La2AuAgSi2 (P-6m2)

This crystal was built from La2AuZnSi2 (P-6m2) by replacing Zn by Ag.

Structure relaxed by r2SCAN in the program VASP. Also run on that structure: the hybrid HSE06 (VASP). Relaxed separately: PBEsol (VASP) and the machine-learned potential SevenNet-0.

Computing times, on virtual CPUs of a shared Intel Xeon server
Method | k-points | One run
r2SCAN (VASP) | 11×11×5 | 5.3 min on 2 CPUs
PBEsol (VASP) | 11×11×5 | 2.7 min on 1 CPU
HSE06 (VASP) | 10×10×4 | 18 min on 16 CPUs
SevenNet-0 | n/a | under 1 s on 1 CPU
One run is the wall time to compute the 6-atom cell from scratch, at fixed geometry with those k-points, plus any analysis of its bands, orbitals and charges, which differs between methods. HSE06 (VASP) takes its exact exchange from every second k-point along each axis.

HSE06 tends to make a metal's bands too wide and its moments too large, so a GGA is often nearer to measurement. The density of states is a broadened average over interpolated bands, and can be 20% or more from the value at the Fermi level itself.

The crystal is hexagonal (P-6m2). Its primitive cell in extended XYZ format, in Å:
6
Lattice="4.4149 0 0 -2.2074 3.8234 0 0 0 8.3514" pbc="T T T"
Si 0 2.549 4.176
Si 2.207 1.274 0
Ag 2.207 1.274 4.176
La 0 0 2.081
La 0 0 6.27
Au 0 2.549 0

Property | Method and value
Formation energy (eV/atom) | r2SCAN gives −0.791, PBEsol gives −0.733, SevenNet-0 gives −0.699
Volume per atom (Å³) | r2SCAN gives 23.50, PBEsol gives 22.64, SevenNet-0 gives 23.82
Bulk modulus (GPa) | SevenNet-0 gives 76
Density of states at E_F (states/eV per atom) | r2SCAN gives 0.43, HSE06 gives 0.33, PBEsol gives 0.56

It has no band gap in r2SCAN. It has none in HSE06 either. r2SCAN in the program GPAW has no result, as it didn't converge within the allowed steps. PBEsol in the program GPAW has no result, as it didn't converge within the allowed steps.

At 0 K, SevenNet-0 finds no imaginary vibration in a supercell of 24 atoms.